Relaxed structures: Au2HgSiS3Te

Biaxial strain was applied to Au2HgSiS3Te in the (001) plane. Positive strain is tensile. Indices refer to the conventional cell of the ordered crystal (Cm). The atoms and the rest of the lattice relaxed, so that the only stress is the imposed one.

Au2HgSiS3Te (Cm), relaxed in r2SCAN (our DFT code):
{"group": "Cm", "cell": {"a": 9.116, "b": 7.723, "c": 7.179, "beta": 126.57}, "sites": [["Au", "4b", 0.3877, 0.3039, 0.96], ["Hg", "2a", 0.1027, 0, 0.4728], ["S", "2a", 0.3196, 0.5, 0.6562], ["S", "4b", 0.3884, 0.2274, 0.275], ["Si", "2a", 0.0302, 0.5, 0.4775], ["Te", "2a", 0.4717, 0, 0.7841]]}

Au2HgSiS3Te (Cm), relaxed in PBEsol (our DFT code):
{"group": "Cm", "cell": {"a": 8.643, "b": 7.78, "c": 7.042, "beta": 127.07}, "sites": [["Au", "4b", 0.0975, 0.1962, 0.0343], ["Hg", "2a", 0.4199, 0.5, 0.532], ["S", "2a", 0.1601, 0, 0.3353], ["S", "4b", 0.1257, 0.2772, 0.7371], ["Si", "2a", 0.4687, 0, 0.5212], ["Te", "2a", 0.0284, 0.5, 0.2082]]}

Au2HgSiS3Te (Cm), relaxed in SCAN+rVV10 (VASP):
{"group": "Cm", "cell": {"a": 8.863, "b": 7.684, "c": 7.009, "beta": 126.27}, "sites": [["Au", "4b", 0.3894, 0.3026, 0.9562], ["Hg", "2a", 0.102, 0, 0.4835], ["S", "2a", 0.3254, 0.5, 0.6533], ["S", "4b", 0.3825, 0.2274, 0.2703], ["Si", "2a", 0.0293, 0.5, 0.4748], ["Te", "2a", 0.4762, 0, 0.7958]]}

Au2HgSiS3Te (Cm), relaxed in B3PW91 (VASP):
{"group": "Cm", "cell": {"a": 9.644, "b": 7.642, "c": 7.321, "beta": 126.69}, "sites": [["Au", "4b", 0.3786, 0.3014, 0.9568], ["Hg", "2a", 0.1178, 0, 0.4706], ["S", "2a", 0.3018, 0.5, 0.6547], ["S", "4b", 0.4015, 0.233, 0.2844], ["Si", "2a", 0.0291, 0.5, 0.4792], ["Te", "2a", 0.4676, 0, 0.7737]]}

Au2HgSiS3Te (Cm), +0.75% biaxial strain in the (001) plane, relaxed in r2SCAN (our DFT code):
{"group": "Cm", "cell": {"a": 9.187, "b": 7.781, "c": 7.167, "beta": 127.18}, "sites": [["Au", "4b", 0.3883, 0.304, 0.9609], ["Hg", "2a", 0.1024, 0, 0.4674], ["S", "2a", 0.3191, 0.5, 0.6569], ["S", "4b", 0.3883, 0.2264, 0.2753], ["Si", "2a", 0.0303, 0.5, 0.4788], ["Te", "2a", 0.4716, 0, 0.7849]]}

Au2HgSiS3Te (Cm), +0.75% biaxial strain in the (001) plane, relaxed in PBEsol (our DFT code):
{"group": "Cm", "cell": {"a": 8.711, "b": 7.842, "c": 7.005, "beta": 127.7}, "sites": [["Au", "4b", 0.0964, 0.1966, 0.0328], ["Hg", "2a", 0.4203, 0.5, 0.5424], ["S", "2a", 0.1606, 0, 0.335], ["S", "4b", 0.1264, 0.2785, 0.7362], ["Si", "2a", 0.4679, 0, 0.5182], ["Te", "2a", 0.029, 0.5, 0.2059]]}

Au2HgSiS3Te (Cm), +0.75% biaxial strain in the (001) plane, relaxed in SCAN+rVV10 (VASP):
{"group": "Cm", "cell": {"a": 8.926, "b": 7.742, "c": 6.985, "beta": 126.91}, "sites": [["Au", "4b", 0.1097, 0.1979, 0.0428], ["Hg", "2a", 0.3988, 0.5, 0.5239], ["S", "2a", 0.1748, 0, 0.3458], ["S", "4b", 0.1179, 0.2737, 0.7292], ["Si", "2a", 0.4702, 0, 0.523], ["Te", "2a", 0.0242, 0.5, 0.2027]]}

Au2HgSiS3Te (Cm), +0.75% biaxial strain in the (001) plane, relaxed in B3PW91 (VASP):
{"group": "Cm", "cell": {"a": 9.719, "b": 7.7, "c": 7.329, "beta": 127.19}, "sites": [["Au", "4b", 0.3783, 0.3021, 0.9572], ["Hg", "2a", 0.1177, 0, 0.4677], ["S", "2a", 0.3015, 0.5, 0.656], ["S", "4b", 0.4021, 0.2322, 0.2849], ["Si", "2a", 0.0291, 0.5, 0.4797], ["Te", "2a", 0.4675, 0, 0.773]]}

Au2HgSiS3Te (Cm), +0.75% biaxial strain in the (001) plane, relaxed in HSE06 (VASP):
{"group": "Cm", "cell": {"a": 9.57, "b": 7.684, "c": 7.259, "beta": 126.99}, "sites": [["Au", "4b", 0.1189, 0.1984, 0.0426], ["Hg", "2a", 0.3864, 0.5, 0.5329], ["S", "2a", 0.1955, 0, 0.3449], ["S", "4b", 0.1003, 0.2684, 0.7163], ["Si", "2a", 0.4704, 0, 0.5197], ["Te", "2a", 0.0328, 0.5, 0.2242]]}

Au2HgSiS3Te (Cm), +1.5% biaxial strain in the (001) plane, relaxed in r2SCAN (our DFT code):
{"group": "Cm", "cell": {"a": 9.251, "b": 7.839, "c": 7.152, "beta": 127.74}, "sites": [["Au", "4b", 0.1111, 0.1959, 0.038], ["Hg", "2a", 0.398, 0.5, 0.539], ["S", "2a", 0.1813, 0, 0.3423], ["S", "4b", 0.1119, 0.2746, 0.7241], ["Si", "2a", 0.4695, 0, 0.5198], ["Te", "2a", 0.0285, 0.5, 0.214]]}

Au2HgSiS3Te (Cm), +1.5% biaxial strain in the (001) plane, relaxed in PBEsol (our DFT code):
{"group": "Cm", "cell": {"a": 8.773, "b": 7.901, "c": 6.967, "beta": 128.23}, "sites": [["Au", "4b", 0.0957, 0.1972, 0.0317], ["Hg", "2a", 0.4204, 0.5, 0.5529], ["S", "2a", 0.1613, 0, 0.335], ["S", "4b", 0.1267, 0.2797, 0.7348], ["Si", "2a", 0.4673, 0, 0.5154], ["Te", "2a", 0.0296, 0.5, 0.2032]]}

Au2HgSiS3Te (Cm), +1.5% biaxial strain in the (001) plane, relaxed in SCAN+rVV10 (VASP):
{"group": "Cm", "cell": {"a": 8.988, "b": 7.8, "c": 6.961, "beta": 127.77}, "sites": [["Au", "4b", 0.1074, 0.1988, 0.04], ["Hg", "2a", 0.4011, 0.5, 0.537], ["S", "2a", 0.1739, 0, 0.3439], ["S", "4b", 0.1197, 0.2758, 0.729], ["Si", "2a", 0.469, 0, 0.5194], ["Te", "2a", 0.0252, 0.5, 0.2011]]}

Au2HgSiS3Te (Cm), +1.5% biaxial strain in the (001) plane, relaxed in B3PW91 (VASP):
{"group": "Cm", "cell": {"a": 9.788, "b": 7.758, "c": 7.331, "beta": 127.62}, "sites": [["Au", "4b", 0.3783, 0.3027, 0.9579], ["Hg", "2a", 0.1175, 0, 0.4641], ["S", "2a", 0.301, 0.5, 0.6572], ["S", "4b", 0.4028, 0.2314, 0.2855], ["Si", "2a", 0.0291, 0.5, 0.4802], ["Te", "2a", 0.467, 0, 0.7723]]}

Au2HgSiS3Te (Cm), +1.5% biaxial strain in the (001) plane, relaxed in HSE06 (VASP):
{"group": "Cm", "cell": {"a": 9.637, "b": 7.741, "c": 7.257, "beta": 127.49}, "sites": [["Au", "4b", 0.1185, 0.1981, 0.0419], ["Hg", "2a", 0.3869, 0.5, 0.5368], ["S", "2a", 0.1959, 0, 0.344], ["S", "4b", 0.1, 0.2693, 0.7158], ["Si", "2a", 0.4704, 0, 0.5189], ["Te", "2a", 0.0331, 0.5, 0.2242]]}

Au2HgSiS3Te (Cm), +2.25% biaxial strain in the (001) plane, relaxed in r2SCAN (our DFT code):
{"group": "Cm", "cell": {"a": 9.32, "b": 7.897, "c": 7.135, "beta": 128.3}, "sites": [["Au", "4b", 0.1102, 0.1961, 0.0366], ["Hg", "2a", 0.3983, 0.5, 0.547], ["S", "2a", 0.1819, 0, 0.3414], ["S", "4b", 0.1121, 0.2758, 0.7233], ["Si", "2a", 0.4694, 0, 0.5183], ["Te", "2a", 0.029, 0.5, 0.2129]]}

Au2HgSiS3Te (Cm), +2.25% biaxial strain in the (001) plane, relaxed in PBEsol (our DFT code):
{"group": "Cm", "cell": {"a": 8.838, "b": 7.959, "c": 6.923, "beta": 128.72}, "sites": [["Au", "4b", 0.0958, 0.198, 0.0315], ["Hg", "2a", 0.4192, 0.5, 0.5634], ["S", "2a", 0.1627, 0, 0.3355], ["S", "4b", 0.1268, 0.2807, 0.7327], ["Si", "2a", 0.467, 0, 0.5131], ["Te", "2a", 0.0293, 0.5, 0.199]]}

Au2HgSiS3Te (Cm), +2.25% biaxial strain in the (001) plane, relaxed in SCAN+rVV10 (VASP):
{"group": "Cm", "cell": {"a": 9.055, "b": 7.858, "c": 6.93, "beta": 128.43}, "sites": [["Au", "4b", 0.3939, 0.3007, 0.9619], ["Hg", "2a", 0.0987, 0, 0.4519], ["S", "2a", 0.3256, 0.5, 0.6566], ["S", "4b", 0.3794, 0.2227, 0.272], ["Si", "2a", 0.0314, 0.5, 0.483], ["Te", "2a", 0.4744, 0, 0.8014]]}

Au2HgSiS3Te (Cm), +2.25% biaxial strain in the (001) plane, relaxed in B3PW91 (VASP):
{"group": "Cm", "cell": {"a": 9.86, "b": 7.815, "c": 7.335, "beta": 128.12}, "sites": [["Au", "4b", 0.3782, 0.3035, 0.9587], ["Hg", "2a", 0.1175, 0, 0.4602], ["S", "2a", 0.3006, 0.5, 0.6581], ["S", "4b", 0.4031, 0.2305, 0.2861], ["Si", "2a", 0.029, 0.5, 0.4807], ["Te", "2a", 0.467, 0, 0.772]]}

Au2HgSiS3Te (Cm), +2.25% biaxial strain in the (001) plane, relaxed in HSE06 (VASP):
{"group": "Cm", "cell": {"a": 9.708, "b": 7.798, "c": 7.255, "beta": 127.99}, "sites": [["Au", "4b", 0.3814, 0.3025, 0.9588], ["Hg", "2a", 0.1132, 0, 0.4595], ["S", "2a", 0.3035, 0.5, 0.6567], ["S", "4b", 0.4004, 0.2299, 0.2848], ["Si", "2a", 0.0295, 0.5, 0.4816], ["Te", "2a", 0.4668, 0, 0.7757]]}

Au2HgSiS3Te (Cm), +2.25% biaxial strain in the (001) plane, other dimensions held, relaxed in r2SCAN (our DFT code):
{"group": "Cm", "cell": {"a": 9.324, "b": 7.897, "c": 7.241, "beta": 127.25}, "sites": [["Au", "4b", 0.1147, 0.1936, 0.0373], ["Hg", "2a", 0.3964, 0.5, 0.5423], ["S", "2a", 0.1825, 0, 0.3362], ["S", "4b", 0.1066, 0.2749, 0.7216], ["Si", "2a", 0.4694, 0, 0.5206], ["Te", "2a", 0.0326, 0.5, 0.2226]]}

Au2HgSiS3Te (Cm), +2.25% biaxial strain in the (001) plane, other dimensions held, relaxed in PBEsol (our DFT code):
{"group": "Cm", "cell": {"a": 8.841, "b": 7.959, "c": 7.097, "beta": 127.74}, "sites": [["Au", "4b", 0.0999, 0.1963, 0.0314], ["Hg", "2a", 0.4194, 0.5, 0.5576], ["S", "2a", 0.1619, 0, 0.3258], ["S", "4b", 0.1203, 0.2801, 0.7321], ["Si", "2a", 0.467, 0, 0.5158], ["Te", "2a", 0.0347, 0.5, 0.2133]]}

Au2HgSiS3Te (Cm), +2.25% biaxial strain in the (001) plane, other dimensions held, relaxed in SCAN+rVV10 (VASP):
{"group": "Cm", "cell": {"a": 9.059, "b": 7.858, "c": 7.067, "beta": 126.9}, "sites": [["Au", "4b", 0.1124, 0.1955, 0.0409], ["Hg", "2a", 0.3978, 0.5, 0.5322], ["S", "2a", 0.1764, 0, 0.3388], ["S", "4b", 0.1128, 0.275, 0.7266], ["Si", "2a", 0.4699, 0, 0.5227], ["Te", "2a", 0.029, 0.5, 0.2109]]}

Au2HgSiS3Te (Cm), +2.25% biaxial strain in the (001) plane, other dimensions held, relaxed in B3PW91 (VASP):
{"group": "Cm", "cell": {"a": 9.865, "b": 7.815, "c": 7.389, "beta": 127.35}, "sites": [["Au", "4b", 0.376, 0.3047, 0.959], ["Hg", "2a", 0.1184, 0, 0.4606], ["S", "2a", 0.2998, 0.5, 0.6617], ["S", "4b", 0.4068, 0.2308, 0.2875], ["Si", "2a", 0.0292, 0.5, 0.4798], ["Te", "2a", 0.4637, 0, 0.7655]]}

Au2HgSiS3Te (Cm), +2.25% biaxial strain in the (001) plane, other dimensions held, relaxed in HSE06 (VASP):
{"group": "Cm", "cell": {"a": 9.713, "b": 7.798, "c": 7.324, "beta": 127.13}, "sites": [["Au", "4b", 0.3786, 0.3041, 0.959], ["Hg", "2a", 0.1143, 0, 0.4601], ["S", "2a", 0.3028, 0.5, 0.661], ["S", "4b", 0.4047, 0.2302, 0.2863], ["Si", "2a", 0.0297, 0.5, 0.4805], ["Te", "2a", 0.4632, 0, 0.7682]]}
